Ag2MgSiS3Se (Cm)

This crystal was built from Ag2CdSiS3Se (Cm) by replacing Cd by Mg.

We optimised the atoms and lattice with plane-wave HSE06 in our DFT code, keeping the symmetry. We then ran PBEsol+SOC (VASP) on the result. For comparison we relaxed it with r2SCAN (our DFT code).

Computing times, on virtual CPUs of a shared AMD EPYC server
Method | k-points | One run
HSE06 (our DFT code) | 3×3×3 | 94 s on 1 CPU
r2SCAN (our DFT code) | 5×5×5 | 1.7 min on 1 CPU
PBEsol+SOC (VASP) | 5×5×5 | not given
LAK (VASP) | 5×5×5 | not given
DSH (our DFT code) | 3×3×3 | 99 s on 1 CPU
One run is the wall time to compute the 8-atom cell from scratch, at fixed geometry with those k-points, plus any analysis of its bands, orbitals and charges, which differs between methods. One run of DSH (our DFT code) leaves out the run for its permittivity. Semilocal runs correct the energies, forces and stresses of HSE06 (our DFT code) for a coarse k-mesh, and a single run's time leaves them out.

The formation energy's elemental references include the S8 molecule. The HSE06 k-mesh is coarse, which can put its gap about 0.05 eV off.

The crystal is monoclinic (Cm). Its primitive cell in JSON:
{"lattice_angstrom": [[3.9549, -3.8959, 0.0029], [3.9549, 3.8959, 0.0029], [-3.9289, 0.0, 5.8848]], "species": ["Si", "S", "S", "S", "Se", "Ag", "Ag", "Mg"], "fractional": [[0.0141, 0.0141, 0.515], [0.1291, 0.1291, 0.3043], [0.3386, 0.8937, 0.7285], [0.8937, 0.3386, 0.7285], [0.6684, 0.6684, 0.2836], [0.7661, 0.2342, 0.0005], [0.2342, 0.7661, 0.0005], [0.505, 0.505, 0.5174]]}

Mg has 3 S at 2.48 to 2.49 and 1 Se at 2.60 Å; Si has 3 S at 2.13 to 2.14 and 1 Se at 2.28 Å; Ag has 3 S at 2.55 to 2.56 and 1 Se at 2.67 Å.

Band gap (eV): HSE06 gives 2.32, r2SCAN gives 1.73, PBEsol+SOC gives 1.14
Formation energy (eV/atom): HSE06 gives −0.722, r2SCAN gives −0.735
Volume per atom (Å³): HSE06 gives 22.68, r2SCAN gives 22.48
Harmonic-mean electron mass (m_e): r2SCAN gives 0.234

In HSE06 the gap is indirect. HLE16 in the program VASP disagrees on the harmonic-mean electron mass, giving 0.357 m_e.

At 0 K, HSE06 finds no imaginary vibration at the zone centre.